Relaxed structures: Y3Sc2InN6

The amount of Ti in Y3Sc2InN6 was varied, by putting it in place of one Sc atom (site 1 of 2) in cells of 36 and 24 atoms. In each cell the atoms and the lattice relaxed.

Ti substituting for Sc (site 1 of 2) in Y3Sc2InN6 (P3m1), 16.7% Ti, relaxed in PBE (VASP):
{"group": "P31m", "cell": {"a": 5.812, "c": 16.246}, "sites": [["In", "1a", 0, 0, 0.4967], ["In", "2b", "1/3", "2/3", 0.4968], ["N", "1a", 0, 0, 0.24], ["N", "1a", 0, 0, 0.754], ["N", "2b", "1/3", "2/3", 0.2397], ["N", "2b", "1/3", "2/3", 0.7536], ["N", "3c", 0, 0.323, 0.9312], ["N", "3c", 0, 0.3333, 0.413], ["N", "3c", 0, 0.6667, 0.5803], ["N", "3c", 0, 0.6795, 0.0817], ["Sc", "2b", "1/3", "2/3", 0.0067], ["Sc", "3c", 0, 0.3302, 0.1617], ["Ti", "1a", 0, 0, 0.0067], ["Y", "3c", 0, 0.3333, 0.6648], ["Y", "3c", 0, 0.6662, 0.3286], ["Y", "3c", 0, 0.6669, 0.8416]]}
